Relaxed structures: Ba2IrO4

Biaxial strain was applied to Ba2IrO4 in the (110) plane. Positive strain is tensile. The atoms and the rest of the lattice relaxed, so that the only stress is the imposed one.

Ba2IrO4 (I4/mmm), relaxed in SG4 (VASP):
{"group": "I4/mmm", "cell": {"a": 3.991, "c": 13.188}, "sites": [["Ba", "4e", 0, 0, 0.355], ["Ir", "2a", 0, 0, 0], ["O", "4c", 0, 0.5, 0], ["O", "4e", 0, 0, 0.1558]]}

Ba2IrO4 (I4/mmm), relaxed in HSE12+SOC (our DFT code):
{"group": "I4/mmm", "cell": {"a": 3.995, "c": 13.335}, "sites": [["Ba", "4e", 0, 0, 0.3546], ["Ir", "2a", 0, 0, 0], ["O", "4c", 0, 0.5, 0], ["O", "4e", 0, 0, 0.1533]]}

Ba2IrO4 (I4/mmm), -1% biaxial strain in the (110) plane, relaxed in r2SCAN (our DFT code):
{"group": "Fmmm", "cell": {"a": 5.615, "b": 5.715, "c": 13.222}, "sites": [["Ba", "8i", 0, 0, 0.3545], ["Ir", "4a", 0, 0, 0], ["O", "8e", 0.25, 0.25, 0], ["O", "8i", 0, 0, 0.1551]]}

Ba2IrO4 (I4/mmm), -1% biaxial strain in the (110) plane, relaxed in PBEsol (our DFT code):
{"group": "Fmmm", "cell": {"a": 5.575, "b": 5.677, "c": 13.063}, "sites": [["Ba", "8i", 0, 0, 0.3544], ["Ir", "4a", 0, 0, 0], ["O", "8e", 0.25, 0.25, 0], ["O", "8i", 0, 0, 0.1561]]}

Ba2IrO4 (I4/mmm), -1% biaxial strain in the (110) plane, relaxed in SG4 (VASP):
{"group": "Fmmm", "cell": {"a": 5.587, "b": 5.69, "c": 13.055}, "sites": [["Ba", "8i", 0, 0, 0.3547], ["Ir", "4a", 0, 0, 0], ["O", "8e", 0.25, 0.25, 0], ["O", "8i", 0, 0, 0.1567]]}

Ba2IrO4 (I4/mmm), -1% biaxial strain in the (110) plane, relaxed in HSE06 (our DFT code):
{"group": "Fmmm", "cell": {"a": 5.578, "b": 5.678, "c": 13.216}, "sites": [["Ba", "8i", 0, 0, 0.3545], ["Ir", "4a", 0, 0, 0], ["O", "8e", 0.25, 0.25, 0], ["O", "8i", 0, 0, 0.1546]]}

Ba2IrO4 (I4/mmm), -1% biaxial strain in the (110) plane, relaxed in HSE12+SOC (our DFT code):
{"group": "Fmmm", "cell": {"a": 5.593, "b": 5.692, "c": 13.202}, "sites": [["Ba", "8i", 0, 0, 0.3541], ["Ir", "4a", 0, 0, 0], ["O", "8e", 0.25, 0.25, 0], ["O", "8i", 0, 0, 0.1542]]}

Ba2IrO4 (I4/mmm), -0.5% biaxial strain in the (110) plane, relaxed in r2SCAN (our DFT code):
{"group": "Fmmm", "cell": {"a": 5.643, "b": 5.693, "c": 13.289}, "sites": [["Ba", "8i", 0, 0, 0.3547], ["Ir", "4a", 0, 0, 0], ["O", "8e", 0.25, 0.25, 0], ["O", "8i", 0, 0, 0.1547]]}

Ba2IrO4 (I4/mmm), -0.5% biaxial strain in the (110) plane, relaxed in PBEsol (our DFT code):
{"group": "Fmmm", "cell": {"a": 5.603, "b": 5.654, "c": 13.129}, "sites": [["Ba", "8i", 0, 0, 0.3545], ["Ir", "4a", 0, 0, 0], ["O", "8e", 0.25, 0.25, 0], ["O", "8i", 0, 0, 0.1557]]}

Ba2IrO4 (I4/mmm), -0.5% biaxial strain in the (110) plane, relaxed in SG4 (VASP):
{"group": "Fmmm", "cell": {"a": 5.615, "b": 5.667, "c": 13.121}, "sites": [["Ba", "8i", 0, 0, 0.3548], ["Ir", "4a", 0, 0, 0], ["O", "8e", 0.25, 0.25, 0], ["O", "8i", 0, 0, 0.1562]]}

Ba2IrO4 (I4/mmm), -0.5% biaxial strain in the (110) plane, relaxed in HSE06 (our DFT code):
{"group": "Fmmm", "cell": {"a": 5.607, "b": 5.656, "c": 13.283}, "sites": [["Ba", "8i", 0, 0, 0.3547], ["Ir", "4a", 0, 0, 0], ["O", "8e", 0.25, 0.25, 0], ["O", "8i", 0, 0, 0.1541]]}

Ba2IrO4 (I4/mmm), -0.5% biaxial strain in the (110) plane, relaxed in HSE12+SOC (our DFT code):
{"group": "Fmmm", "cell": {"a": 5.621, "b": 5.671, "c": 13.268}, "sites": [["Ba", "8i", 0, 0, 0.3543], ["Ir", "4a", 0, 0, 0], ["O", "8e", 0.25, 0.25, 0], ["O", "8i", 0, 0, 0.1538]]}

Ba2IrO4 (I4/mmm), +0.5% biaxial strain in the (110) plane, relaxed in r2SCAN (our DFT code):
{"group": "Fmmm", "cell": {"a": 5.651, "b": 5.7, "c": 13.423}, "sites": [["Ba", "8i", 0, 0, 0.3551], ["Ir", "4a", 0, 0, 0], ["O", "8e", 0.25, 0.25, 0], ["O", "8i", 0, 0, 0.1537]]}

Ba2IrO4 (I4/mmm), +0.5% biaxial strain in the (110) plane, relaxed in PBEsol (our DFT code):
{"group": "Fmmm", "cell": {"a": 5.609, "b": 5.66, "c": 13.26}, "sites": [["Ba", "8i", 0, 0, 0.3549], ["Ir", "4a", 0, 0, 0], ["O", "8e", 0.25, 0.25, 0], ["O", "8i", 0, 0, 0.1548]]}

Ba2IrO4 (I4/mmm), +0.5% biaxial strain in the (110) plane, relaxed in SG4 (VASP):
{"group": "Fmmm", "cell": {"a": 5.621, "b": 5.672, "c": 13.253}, "sites": [["Ba", "8i", 0, 0, 0.3552], ["Ir", "4a", 0, 0, 0], ["O", "8e", 0.25, 0.25, 0], ["O", "8i", 0, 0, 0.1553]]}

Ba2IrO4 (I4/mmm), +0.5% biaxial strain in the (110) plane, relaxed in HSE06 (our DFT code):
{"group": "Fmmm", "cell": {"a": 5.614, "b": 5.663, "c": 13.416}, "sites": [["Ba", "8i", 0, 0, 0.3552], ["Ir", "4a", 0, 0, 0], ["O", "8e", 0.25, 0.25, 0], ["O", "8i", 0, 0, 0.1531]]}

Ba2IrO4 (I4/mmm), +0.5% biaxial strain in the (110) plane, relaxed in HSE12+SOC (our DFT code):
{"group": "Fmmm", "cell": {"a": 5.629, "b": 5.678, "c": 13.402}, "sites": [["Ba", "8i", 0, 0, 0.3548], ["Ir", "4a", 0, 0, 0], ["O", "8e", 0.25, 0.25, 0], ["O", "8i", 0, 0, 0.1528]]}

Ba2IrO4 (I4/mmm), +1% biaxial strain in the (110) plane, relaxed in r2SCAN (our DFT code):
{"group": "Fmmm", "cell": {"a": 5.63, "b": 5.728, "c": 13.489}, "sites": [["Ba", "8i", 0, 0, 0.3554], ["Ir", "4a", 0, 0, 0], ["O", "8e", 0.25, 0.25, 0], ["O", "8i", 0, 0, 0.1533]]}

Ba2IrO4 (I4/mmm), +1% biaxial strain in the (110) plane, relaxed in PBEsol (our DFT code):
{"group": "Fmmm", "cell": {"a": 5.588, "b": 5.688, "c": 13.326}, "sites": [["Ba", "8i", 0, 0, 0.3551], ["Ir", "4a", 0, 0, 0], ["O", "8e", 0.25, 0.25, 0], ["O", "8i", 0, 0, 0.1543]]}

Ba2IrO4 (I4/mmm), +1% biaxial strain in the (110) plane, relaxed in SG4 (VASP):
{"group": "Fmmm", "cell": {"a": 5.599, "b": 5.7, "c": 13.319}, "sites": [["Ba", "8i", 0, 0, 0.3554], ["Ir", "4a", 0, 0, 0], ["O", "8e", 0.25, 0.25, 0], ["O", "8i", 0, 0, 0.1548]]}

Ba2IrO4 (I4/mmm), +1% biaxial strain in the (110) plane, relaxed in HSE06 (our DFT code):
{"group": "Fmmm", "cell": {"a": 5.594, "b": 5.691, "c": 13.483}, "sites": [["Ba", "8i", 0, 0, 0.3556], ["Ir", "4a", 0, 0, 0], ["O", "8e", 0.25, 0.25, 0], ["O", "8i", 0, 0, 0.1525]]}

Ba2IrO4 (I4/mmm), +1% biaxial strain in the (110) plane, relaxed in HSE12+SOC (our DFT code):
{"group": "Fmmm", "cell": {"a": 5.609, "b": 5.706, "c": 13.468}, "sites": [["Ba", "8i", 0, 0, 0.3551], ["Ir", "4a", 0, 0, 0], ["O", "8e", 0.25, 0.25, 0], ["O", "8i", 0, 0, 0.1522]]}

Ba2IrO4 (I4/mmm), +1% biaxial strain in the (110) plane, other dimensions held, relaxed in r2SCAN (our DFT code):
{"group": "Fmmm", "cell": {"a": 5.672, "b": 5.728, "c": 13.489}, "sites": [["Ba", "8i", 0, 0, 0.3556], ["Ir", "4a", 0, 0, 0], ["O", "8e", 0.25, 0.25, 0], ["O", "8i", 0, 0, 0.1532]]}

Ba2IrO4 (I4/mmm), +1% biaxial strain in the (110) plane, other dimensions held, relaxed in PBEsol (our DFT code):
{"group": "Fmmm", "cell": {"a": 5.631, "b": 5.688, "c": 13.326}, "sites": [["Ba", "8i", 0, 0, 0.3553], ["Ir", "4a", 0, 0, 0], ["O", "8e", 0.25, 0.25, 0], ["O", "8i", 0, 0, 0.1542]]}

Ba2IrO4 (I4/mmm), +1% biaxial strain in the (110) plane, other dimensions held, relaxed in SG4 (VASP):
{"group": "Fmmm", "cell": {"a": 5.644, "b": 5.7, "c": 13.319}, "sites": [["Ba", "8i", 0, 0, 0.3557], ["Ir", "4a", 0, 0, 0], ["O", "8e", 0.25, 0.25, 0], ["O", "8i", 0, 0, 0.1547]]}

Ba2IrO4 (I4/mmm), +1% biaxial strain in the (110) plane, other dimensions held, relaxed in HSE06 (our DFT code):
{"group": "Fmmm", "cell": {"a": 5.635, "b": 5.691, "c": 13.483}, "sites": [["Ba", "8i", 0, 0, 0.3558], ["Ir", "4a", 0, 0, 0], ["O", "8e", 0.25, 0.25, 0], ["O", "8i", 0, 0, 0.1524]]}

Ba2IrO4 (I4/mmm), +1% biaxial strain in the (110) plane, other dimensions held, relaxed in HSE12+SOC (our DFT code):
{"group": "Fmmm", "cell": {"a": 5.65, "b": 5.706, "c": 13.468}, "sites": [["Ba", "8i", 0, 0, 0.3554], ["Ir", "4a", 0, 0, 0], ["O", "8e", 0.25, 0.25, 0], ["O", "8i", 0, 0, 0.1521]]}
